Relaxed structures: Cs2NaMnF6

In Cs2NaMnF6, every Mn atom was replaced by Sc, Fe, Ga or In. Each began in the structure of Cs2NaMnF6, and the atoms and the lattice relaxed within its symmetry.

Cs2NaMnF6 (Fm-3m), spin-polarized, unstable to distortion according to a learned potential, relaxed in PBEsol (VASP):
{"group": "Fm-3m", "cell": {"a": 8.669}, "sites": [["Cs", "8c", 0.25, 0.25, 0.25], ["F", "24e", 0, 0, 0.2249], ["Mn", "4a", 0, 0, 0], ["Na", "4b", 0, 0, 0.5]]}

Cs2NaFeF6 (Fm-3m), spin-polarized, relaxed in PBEsol (VASP):
{"group": "Fm-3m", "cell": {"a": 8.682}, "sites": [["Cs", "8c", 0.25, 0.25, 0.25], ["F", "24e", 0, 0, 0.2258], ["Fe", "4a", 0, 0, 0], ["Na", "4b", 0, 0, 0.5]]}

Cs2NaGaF6 (Fm-3m), relaxed in PBEsol (VASP):
{"group": "Fm-3m", "cell": {"a": 8.653}, "sites": [["Cs", "8c", 0.25, 0.25, 0.25], ["F", "24e", 0, 0, 0.2227], ["Ga", "4a", 0, 0, 0], ["Na", "4b", 0, 0, 0.5]]}

Cs2NaScF6 (Fm-3m), held on the lattice of Cs2NaMnF6, relaxed in PBEsol (VASP):
{"group": "Fm-3m", "cell": {"a": 8.669}, "sites": [["Cs", "8c", 0.25, 0.25, 0.25], ["F", "24e", 0, 0, 0.2331], ["Na", "4b", 0, 0, 0.5], ["Sc", "4a", 0, 0, 0]]}
